Computed properties of HfSnS2Te2 (P-3m1)

The starting structure is that of HfS2 (P-3m1), with 1/2 of the S replaced by Te and 1/2 of the Hf replaced by Sn in one ordered arrangement.

Method
VASP relaxed the cell in r2SCAN+D3(BJ), with PBE PAW potentials (S, Sn_d, Te, Hf_pv), a 450 eV cutoff, Gaussian smearing of 0.1 eV. A copy was also relaxed with rev-vdW-DF2 (VASP).

Computing times, on virtual CPUs of a shared AMD EPYC server
Method | k-points | One run
r2SCAN+D3(BJ) (VASP) | 11×11×3 | not given
r2SCAN+D3(BJ) (GPAW) | 11×11×3 | 3.9 min on 4 CPUs
rev-vdW-DF2 (VASP) | 11×11×3 | not given
r2SCAN+rVV10 (VASP) | 11×11×3 | not given
r2SCAN-L (VASP) | 11×11×3 | not given
HSE06+D3(BJ) (VASP) | 12×12×4 | not given
One run is the wall time to compute the 6-atom cell from scratch, at fixed geometry with those k-points, plus any analysis of its bands, orbitals and charges, which differs between methods. HSE06+D3(BJ) (VASP) takes its exact exchange from every second k-point along each axis.

The formation energy's elemental references include the S8 molecule. The density of states is a broadened average over interpolated bands, and can be 20% or more from the value at the Fermi level itself.

Structure
The crystal is trigonal (P-3m1). Its primitive cell in extended XYZ format, in Å:
6
Lattice="-1.899 3.2892 0 -1.899 -3.2892 0 0 0 12.6444" pbc="T T T"
S -1.899 -1.096 1.42
S -1.899 1.096 11.224
Sn 0 0 0
Te -1.899 1.096 4.503
Te -1.899 -1.096 8.141
Hf 0 0 6.322

Properties
Property | r2SCAN+D3(BJ) | rev-vdW-DF2
Formation energy (eV/atom) | −0.754 | −0.655
Volume per atom (Å³) | 26.33 | 26.06
Density of states at E_F (states/eV per atom) | 0.17 | 0.21

It has no band gap in r2SCAN+D3(BJ). It has none in HSE06+D3(BJ) either.